Computed properties of Tl4VSnF12 (P-3m1)

This crystal was built from Tl4TiSnF12 (P-3m1; itself made from Tl2TiF6 by substitution) by replacing Ti by V.

Method
LDA: plane-wave DFT, gave the structure
MACE-MPA-0: machine-learned potential, relaxed for itself

Computing times, on virtual CPUs of a shared Intel Xeon (Granite Rapids) server
Method | k-points | One run
LDA | 7×7×4 | 2.1 min on 2 CPUs
MACE-MPA-0 | n/a | under 1 s on 1 CPU
One run is the wall time to compute the 18-atom cell from scratch, at fixed geometry with those k-points, plus any analysis of its bands, orbitals and charges, which differs between methods.

The density of states is a broadened average over interpolated bands, and can be 20% or more from the value at the Fermi level itself. The orbitals' densities at the program's own Fermi level add up to more than the LDA density of states. Two such values in three are over 10% too low, and some by half. LDA often misses the gap of magnetic compounds like this one. The spins were started parallel, and another order may lie lower.

Properties
Property | LDA | MACE-MPA-0
Formation energy (eV/atom) | −2.469 | n/a
Spin moment per atom (μB) | 0.06 | n/a
Volume per atom (Å³) | 14.94 | 17.96
Bulk modulus (GPa) | n/a | 25
Density of states within 0.4 eV of E_F (states/eV per atom) | 0.21 | n/a

It has no band gap in LDA, and the states at the Fermi level are mainly V d and F p.

Stability
At 0 K, MACE-MPA-0 finds no imaginary vibration in a supercell of 72 atoms.

Structure
{"space_group": "P-3m1 (No. 164)", "abc_angstrom": [5.8, 5.8, 9.233], "angles": [90, 90, 120], "sites": [["F", "6i", 0.3028, 0.1514, 0.3891], ["F", "6i", 0.1635, 0.327, 0.1175], ["V", "1b", 0, 0, 0.5], ["Sn", "1a", 0, 0, 0], ["Tl", "2d", 0.6667, 0.3333, 0.1582], ["Tl", "2d", 0.3333, 0.6667, 0.3538]]}